Relaxed structures: SnSi2O6

Biaxial strain was applied to SnSi2O6 in the (001) plane. Positive strain is tensile. Indices refer to the conventional cell of the ordered crystal (C2). The atoms and the rest of the lattice relaxed, so that the only stress is the imposed one.

SnSi2O6 (C2), +0.75% biaxial strain in the (001) plane, relaxed in PBEsol (GPAW):
{"group": "C2", "cell": {"a": 9.251, "b": 4.902, "c": 5.666, "beta": 90.68}, "sites": [["O", "4c", 0.0708, 0.3153, 0.2494], ["O", "4c", 0.1492, 0.7782, 0.632], ["O", "4c", 0.2257, 0.9058, 0.0784], ["Si", "4c", 0.2307, 0.2281, 0.1571], ["Sn", "2b", 0, 0.5452, 0.5]]}

SnSi2O6 (C2), +1.5% biaxial strain in the (001) plane, relaxed in PBEsol (GPAW):
{"group": "C2", "cell": {"a": 9.32, "b": 4.938, "c": 5.649, "beta": 90.72}, "sites": [["O", "4c", 0.073, 0.3144, 0.2516], ["O", "4c", 0.148, 0.7754, 0.6323], ["O", "4c", 0.2262, 0.9095, 0.0766], ["Si", "4c", 0.2315, 0.2288, 0.1575], ["Sn", "2b", 0, 0.5436, 0.5]]}

SnSi2O6 (C2), +1.5% biaxial strain in the (001) plane, other dimensions held, relaxed in PBEsol (GPAW):
{"group": "C2", "cell": {"a": 9.32, "b": 4.938, "c": 5.684, "beta": 90.67}, "sites": [["O", "4c", 0.0736, 0.3147, 0.2525], ["O", "4c", 0.1475, 0.774, 0.6336], ["O", "4c", 0.2261, 0.9107, 0.075], ["Si", "4c", 0.2319, 0.2293, 0.1574], ["Sn", "2b", 0, 0.5425, 0.5]]}
